Monoclinic YMnFeSi2 from first principles

This crystal was built from YMnFeSi2 (I-4m2) by rearranging the Mn and Fe atoms into a pattern of space group C2.

The geometry is from PBEsol (VASP, 500 eV cutoff) under symmetry constraints. Values from the machine-learned potential PET-OMat-S follow a separate relaxation.

Computing times, on virtual CPUs of a shared Intel Xeon server
Method | k-points | One run
PBEsol (VASP) | 7×7×7 | not given
PET-OMat-S | n/a | under 1 s on 1 CPU
PBEsol+DMFT (w2dynamics) | 8×6×8 | 24 min on 16 CPUs
One run is the wall time to compute the 15-atom cell from scratch, at fixed geometry with those k-points, plus any analysis of its bands, orbitals and charges, which differs between methods. DMFT's k-points and times are for primitive cells, which can have fewer atoms, and one run covers its bands and all the iterations of its loop.

The formation energy's elemental references include antiferromagnetic fcc Mn. The spins were started parallel, and another order may lie lower.

Formation energy (eV/atom): PBEsol gives −0.705, PET-OMat-S gives −0.661
Spin moment per atom (μB): PBEsol gives 0.48
Volume per atom (Å³): PBEsol gives 14.84, PET-OMat-S gives 15.31
Bulk modulus (GPa): PET-OMat-S gives 129

It has no band gap in PBEsol, and the states at the Fermi level are mainly Fe d and Mn d. r2SCAN in the program GPAW has no result, as it didn't converge within the allowed steps. Dynamical mean-field theory (PBEsol+DMFT in w2dynamics; U = 6.6 eV and J = 0.82 eV on Fe d; U = 6 eV and J = 0.76 eV on Mn d) describes the paramagnet at 600 K. Such results depend on U and J. The paramagnet is a bad metal, in which d electrons of Mn scatter too strongly to form quasiparticles, so it has no mass enhancement. It has unscreened d moments of up to 1.9 μB.

A sample of this composition has been made, with a cell that fits I4/mmm (Felner et al., 2013).

At 0 K, PET-OMat-S finds no imaginary vibration in a supercell of 60 atoms. In PBEsol another ordering, of space group F222, lies 13 meV/atom lower.

The crystal is monoclinic (C2). Its primitive cell in extended XYZ format, in Å:
15
Lattice="-3.8698 -3.8698 -0.006 -1.931 -1.931 4.9838 -3.833 7.7029 0.003" pbc="T T T"
Si -3.895 -3.834 3.736
Si -7.706 -0.031 3.77
Si -3.819 -0.019 3.706
Si -5.77 1.905 1.208
Si -1.912 1.888 1.278
Si -1.966 -1.906 1.242
Mn -5.762 3.831 2.492
Mn -5.791 -0.01 2.489
Mn -7.711 1.91 2.489
Fe -1.91 -0.021 2.492
Fe -3.872 1.941 2.492
Fe -3.856 -1.945 2.489
Y -0.002 0.002 0
Y -3.843 3.843 0
Y -3.857 -0.013 -0.003